Relaxed structures: PbCdSe2

In PbCdSe2, every Se atom was replaced by S or Te. Each began in the structure of PbCdSe2, and the atoms and the lattice relaxed within its symmetry.

PbCdS2 (R3m), unstable to distortion according to a learned potential, relaxed in LDA (Quantum ESPRESSO):
{"group": "R3m", "cell": {"a": 4.114, "c": 23.049}, "sites": [["Cd", "3a", 0, 0, 0.0008], ["Pb", "3a", 0, 0, 0.503], ["S", "3a", 0, 0, 0.1115], ["S", "3a", 0, 0, 0.6347]]}

PbCdS2 (R3m), held on the lattice of PbCdSe2, relaxed in LDA (Quantum ESPRESSO):
{"group": "R3m", "cell": {"a": 4.277, "c": 24.022}, "sites": [["Cd", "3a", 0, 0, 0.0006], ["Pb", "3a", 0, 0, 0.4991], ["S", "3a", 0, 0, 0.1123], ["S", "3a", 0, 0, 0.638]]}
